Relaxed structures: K2Te

In K2Te, every K atom was replaced by Na, Rb, Ag or Cs. Each began in the structure of K2Te, and the atoms and the lattice relaxed within its symmetry.

Na2Te (Fm-3m), relaxed in PBE (VASP):
{"group": "Fm-3m", "cell": {"a": 7.326}, "sites": [["Na", "8c", 0.25, 0.25, 0.25], ["Te", "4a", 0, 0, 0]]}

Rb2Te (Fm-3m), relaxed in PBE (VASP):
{"group": "Fm-3m", "cell": {"a": 8.605}, "sites": [["Rb", "8c", 0.25, 0.25, 0.25], ["Te", "4a", 0, 0, 0]]}

Ag2Te (Fm-3m), unstable to distortion according to a learned potential, relaxed in PBE (VASP):
{"group": "Fm-3m", "cell": {"a": 6.737}, "sites": [["Ag", "8c", 0.25, 0.25, 0.25], ["Te", "4a", 0, 0, 0]]}

Cs2Te (Fm-3m), relaxed in PBE (VASP):
{"group": "Fm-3m", "cell": {"a": 9.011}, "sites": [["Cs", "8c", 0.25, 0.25, 0.25], ["Te", "4a", 0, 0, 0]]}

Ag2Te (Fm-3m), held on the lattice of K2Te, relaxed in PBE (VASP):
{"group": "Fm-3m", "cell": {"a": 8.237}, "sites": [["Ag", "8c", 0.25, 0.25, 0.25], ["Te", "4a", 0, 0, 0]]}
